Relaxed structures: Ag5In4

Films of Ag5In4 were cut with (001), (010) or (100) faces. Each has the bulk's composition, and bare surfaces. Indices refer to the conventional cell of the ordered crystal (P-1). On the cubic axes of the simpler crystal in which Ag and In aren't told apart, (001) is of the type {210}, (010) is of the type {410} and (100) is of the type {951}. The in-plane lattice was held at the bulk's, and all atoms relaxed.

Ag5In4 (P-1), relaxed in r2SCAN+D3(BJ):
{"group": "P-1", "cell": {"a": 4.256, "b": 5.034, "c": 9.268, "alpha": 94.83, "beta": 100.85, "gamma": 113.49}, "sites": [["Ag", "1a", 0, 0, 0], ["Ag", "2i", 0.1202, 0.781, 0.4477], ["Ag", "2i", 0.4319, 0.1088, 0.7688], ["In", "2i", 0.2222, 0.5558, 0.8872], ["In", "2i", 0.3273, 0.3235, 0.3379]]}

The (001) surface of Ag5In4 (P-1), 8.8 Å film, relaxed in r2SCAN:
9
Lattice="4.2861 -0.0137 0 -1.9782 4.6453 0 0 0 20.9112" pbc="T T F"
Ag -0.173 4.571 6.888
In 1.921 2.702 6.987
Ag -0.324 1.001 8.411
In -0.308 3.59 9.513
Ag 1.765 1.724 10.456
In 1.861 4.502 11.398
Ag -0.431 2.46 12.5
In 1.609 0.745 13.924
Ag 1.725 3.521 14.024

The (001) surface of Ag5In4 (P-1), 8.8 Å film, relaxed in PBEsol:
9
Lattice="4.2538 -0.0403 0 -1.9923 4.6085 0 0 0 20.9112" pbc="T T F"
Ag -0.272 4.459 6.912
In 1.811 2.602 7.09
Ag -0.383 0.936 8.439
In -0.332 3.525 9.529
Ag 1.741 1.694 10.456
In 1.822 4.472 11.382
Ag -0.388 2.493 12.472
In 1.672 0.786 13.822
Ag 1.762 3.538 13.999

The (001) surface of Ag5In4 (P-1), 8.8 Å film, relaxed in r2SCAN+D3(BJ):
9
Lattice="4.2564 -0.0252 0 -1.977 4.6292 0 0 0 20.9112" pbc="T T F"
Ag -0.235 4.531 6.88
In 1.849 2.66 7.003
Ag -0.367 0.963 8.451
In -0.318 3.571 9.505
Ag 1.748 1.711 10.456
In 1.838 4.48 11.406
Ag -0.392 2.483 12.46
In 1.648 0.762 13.908
Ag 1.755 3.52 14.031

The (010) surface of Ag5In4 (P-1), 9.1 Å film, relaxed in r2SCAN:
18
Lattice="9.3746 0.0873 0 -0.799 4.2111 0 0 0 21.5218" pbc="T T F"
In 0.192 4.129 6.559
In 2.929 2.579 7.111
Ag 5.226 0.906 7.636
Ag 7.009 3.524 7.927
Ag 0.274 1.933 8.519
Ag 2.826 0.375 9.155
Ag 4.578 2.996 9.59
In 7.053 1.371 9.814
In -0.545 3.935 10.439
In 2.096 2.388 11.083
In 4.671 0.828 11.708
Ag 6.347 3.414 11.931
Ag 8.899 1.824 12.367
Ag 2.076 0.179 13.003
Ag 3.916 2.886 13.595
Ag 6.498 1.292 13.886
In 7.997 3.831 14.411
In 1.358 2.194 14.962

The (010) surface of Ag5In4 (P-1), 9.1 Å film, relaxed in PBEsol:
18
Lattice="9.2706 -0.0116 0 -0.8342 4.1713 0 0 0 21.5218" pbc="T T F"
In 0.143 4.079 6.608
In 2.888 2.531 7.157
Ag 5.171 0.865 7.665
Ag 6.884 3.424 7.955
Ag 0.259 1.913 8.549
Ag 2.806 0.344 9.185
Ag 4.503 2.917 9.61
In 6.966 1.286 9.825
In -0.577 3.896 10.44
In 2.045 2.338 11.082
In 4.607 0.765 11.697
Ag 6.236 3.305 11.912
Ag 8.766 1.707 12.337
Ag 2.042 0.15 12.972
Ag 3.854 2.798 13.567
Ag 6.401 1.187 13.857
In 7.85 3.691 14.364
In 1.325 2.155 14.913

The (010) surface of Ag5In4 (P-1), 9.1 Å film, relaxed in r2SCAN+D3(BJ):
18
Lattice="9.268 0.0337 0 -0.8137 4.1779 0 0 0 21.5218" pbc="T T F"
In 0.178 4.097 6.549
In 2.897 2.548 7.079
Ag 5.185 0.888 7.613
Ag 6.914 3.46 7.908
Ag 0.264 1.917 8.525
Ag 2.794 0.356 9.146
Ag 4.511 2.949 9.586
In 6.965 1.321 9.816
In -0.567 3.899 10.447
In 2.065 2.358 11.075
In 4.614 0.792 11.706
Ag 6.254 3.342 11.936
Ag 8.785 1.757 12.376
Ag 2.047 0.163 12.997
Ag 3.851 2.831 13.613
Ag 6.394 1.225 13.909
In 7.869 3.743 14.442
In 1.32 2.16 14.973
